Relaxed structures: La2RuAlO6

Hydrostatic pressure was applied to La2RuAlO6. The atoms and the lattice relaxed at each pressure.

La2RuAlO6 (P4/mmm), at 6 GPa, spin-polarized, relaxed in PBEsol (Quantum ESPRESSO):
{"group": "P4/mmm", "cell": {"a": 3.822, "c": 7.629}, "sites": [["Al", "1d", 0.5, 0.5, 0.5], ["La", "2g", 0, 0, 0.253], ["O", "2e", 0, 0.5, 0.5], ["O", "2f", 0, 0.5, 0], ["O", "2h", 0.5, 0.5, 0.2606], ["Ru", "1c", 0.5, 0.5, 0]]}

La2RuAlO6 (P4/mmm), at 9 GPa, spin-polarized, relaxed in PBEsol (Quantum ESPRESSO):
{"group": "P4/mmm", "cell": {"a": 3.807, "c": 7.596}, "sites": [["Al", "1d", 0.5, 0.5, 0.5], ["La", "2g", 0, 0, 0.253], ["O", "2e", 0, 0.5, 0.5], ["O", "2f", 0, 0.5, 0], ["O", "2h", 0.5, 0.5, 0.2607], ["Ru", "1c", 0.5, 0.5, 0]]}

La2RuAlO6 (P4/mmm), at 12 GPa, spin-polarized, relaxed in PBEsol (Quantum ESPRESSO):
{"group": "P4/mmm", "cell": {"a": 3.792, "c": 7.565}, "sites": [["Al", "1d", 0.5, 0.5, 0.5], ["La", "2g", 0, 0, 0.2529], ["O", "2e", 0, 0.5, 0.5], ["O", "2f", 0, 0.5, 0], ["O", "2h", 0.5, 0.5, 0.2607], ["Ru", "1c", 0.5, 0.5, 0]]}
